Crystal record: Sr2InO4 (I4/mmm)

Sr2InO4 was modelled from Sr2AlO4 (I4/mmm) by replacing Al by In.

Structure relaxed by r2SCAN in our DFT code. Relaxed separately: the hybrid HSE06 (our DFT code), PBEsol (our DFT code) and the machine-learned potential SevenNet-0.

Computing times, on virtual CPUs of a shared AMD EPYC server
Method | k-points | One run
r2SCAN (our DFT code) | 9×9×9 | 42 s on 1 CPU
r2SCAN (VASP) | 9×9×9 | not given
PBEsol (our DFT code) | 9×9×9 | 24 s on 1 CPU
v2-sregTM (VASP) | 9×9×9 | not given
TPSS (VASP) | 9×9×9 | not given
HSE06 (our DFT code) | 7×7×7 | 37 s on 4 CPUs
SevenNet-0 | n/a | under 1 s on 1 CPU
One run is the wall time to compute the 7-atom cell from scratch, at fixed geometry with those k-points, plus any analysis of its bands, orbitals and charges, which differs between methods.

A machine-learned potential finds that this structure, once disturbed, distorts and gains at least 25 meV per atom. HSE06 tends to make a metal's bands too wide and its moments too large, so a GGA is often nearer to measurement. The density of states is a broadened average over interpolated bands, and can be 20% or more from the value at the Fermi level itself.

The crystal is tetragonal (I4/mmm). Its primitive cell in POSCAR format:
Sr2InO4
1.0
0 -4.116 0
-4.116 0 0
2.058 -2.058 -6.3374
O In Sr
4 1 2
Direct
0.5 0 0
0 0.5 0
0.1688 0.8312 0.6624
0.8312 0.1688 0.3376
0 0 0
0.3573 0.6427 0.2853
0.6427 0.3573 0.7147

At 0 K, r2SCAN finds no imaginary vibration at the zone centre, though SevenNet-0 finds it unstable, with imaginary vibration in a supercell of 28 atoms (down to 118i cm⁻¹).

Property | r2SCAN | HSE06 | PBEsol | SevenNet-0
Formation energy (eV/atom) | −2.256 | −1.954 | −2.086 | −2.085
Volume per atom (Å³) | 15.34 | 15.26 | 15.19 | 16.05
Bulk modulus (GPa) | n/a | 108 | 99 | 103
Density of states at E_F (states/eV per atom) | 0.94 | 0.37 | 1.04 | n/a
Shear modulus (GPa) | n/a | 52 | 43 | 43
Debye temperature from elasticity (K) | n/a | 411 | 376 | 379
Highest phonon at Γ (cm⁻¹) | 700 | 695 | 687 | 594

It has no band gap in r2SCAN, and the states at the Fermi level are mainly O p. It has none in HSE06 either.